Relaxed structures: SnGe5S6

In SnGe5S6, every Ge atom was replaced by Hg or Pb. Each began in the structure of SnGe5S6, and the atoms and the lattice relaxed within its symmetry.

SnHg5S6 (P2/m), unstable to distortion according to a learned potential, relaxed in PBEsol (VASP):
{"group": "P2/m", "cell": {"a": 6.732, "b": 3.888, "c": 9.5, "beta": 90.02}, "sites": [["Hg", "1e", 0.5, 0.5, 0], ["Hg", "2m", 0.3343, 0, 0.3386], ["Hg", "2n", 0.1681, 0.5, 0.6633], ["S", "1c", 0, 0, 0.5], ["S", "1h", 0.5, 0.5, 0.5], ["S", "2m", 0.3287, 0, 0.8369], ["S", "2n", 0.1624, 0.5, 0.1621], ["Sn", "1a", 0, 0, 0]]}

SnPb5S6 (P2/m), relaxed in r2SCAN (VASP):
{"group": "P2/m", "cell": {"a": 7.285, "b": 4.206, "c": 10.302, "beta": 90.01}, "sites": [["Pb", "1e", 0.5, 0.5, 0], ["Pb", "2m", 0.3328, 0, 0.6687], ["Pb", "2n", 0.1663, 0.5, 0.3324], ["S", "1c", 0, 0, 0.5], ["S", "1h", 0.5, 0.5, 0.5], ["S", "2m", 0.3289, 0, 0.1642], ["S", "2n", 0.1623, 0.5, 0.8379], ["Sn", "1a", 0, 0, 0]]}

SnPb5S6 (P2/m), relaxed in PBEsol (VASP):
{"group": "P2/m", "cell": {"a": 7.197, "b": 4.155, "c": 10.175, "beta": 90.02}, "sites": [["Pb", "1e", 0.5, 0.5, 0], ["Pb", "2m", 0.3329, 0, 0.6691], ["Pb", "2n", 0.1665, 0.5, 0.3328], ["S", "1c", 0, 0, 0.5], ["S", "1h", 0.5, 0.5, 0.5], ["S", "2m", 0.3286, 0, 0.1641], ["S", "2n", 0.1621, 0.5, 0.8382], ["Sn", "1a", 0, 0, 0]]}
